Relaxed structures: RuCoCu4Al6

Hydrostatic pressure was applied to RuCoCu4Al6. The atoms and the lattice relaxed at each pressure.

RuCoCu4Al6 (P2/m), at 1.5 GPa, relaxed in PBEsol (VASP):
{"group": "P2/m", "cell": {"a": 4.877, "b": 4.688, "c": 7.029, "beta": 91.9}, "sites": [["Al", "1e", 0.5, 0.5, 0], ["Al", "1g", 0.5, 0, 0.5], ["Al", "2m", 0.1986, 0, 0.868], ["Al", "2n", 0.1829, 0.5, 0.6481], ["Co", "1b", 0, 0.5, 0], ["Cu", "4o", 0.2739, 0.2485, 0.24], ["Ru", "1c", 0, 0, 0.5]]}

RuCoCu4Al6 (P2/m), at 3 GPa, relaxed in PBEsol (VASP):
{"group": "P2/m", "cell": {"a": 4.859, "b": 4.674, "c": 7.002, "beta": 91.9}, "sites": [["Al", "1e", 0.5, 0.5, 0], ["Al", "1g", 0.5, 0, 0.5], ["Al", "2m", 0.1997, 0, 0.8684], ["Al", "2n", 0.185, 0.5, 0.6473], ["Co", "1b", 0, 0.5, 0], ["Cu", "4o", 0.2742, 0.2486, 0.2402], ["Ru", "1c", 0, 0, 0.5]]}

RuCoCu4Al6 (P2/m), at 4.5 GPa, relaxed in PBEsol (VASP):
{"group": "P2/m", "cell": {"a": 4.841, "b": 4.661, "c": 6.977, "beta": 91.9}, "sites": [["Al", "1e", 0.5, 0.5, 0], ["Al", "1g", 0.5, 0, 0.5], ["Al", "2m", 0.2007, 0, 0.8688], ["Al", "2n", 0.187, 0.5, 0.6467], ["Co", "1b", 0, 0.5, 0], ["Cu", "4o", 0.2745, 0.2487, 0.2403], ["Ru", "1c", 0, 0, 0.5]]}

RuCoCu4Al6 (P2/m), at 6 GPa, relaxed in PBEsol (VASP):
{"group": "P2/m", "cell": {"a": 4.824, "b": 4.649, "c": 6.953, "beta": 91.9}, "sites": [["Al", "1e", 0.5, 0.5, 0], ["Al", "1g", 0.5, 0, 0.5], ["Al", "2m", 0.2017, 0, 0.8691], ["Al", "2n", 0.1888, 0.5, 0.6461], ["Co", "1b", 0, 0.5, 0], ["Cu", "4o", 0.2748, 0.2488, 0.2405], ["Ru", "1c", 0, 0, 0.5]]}
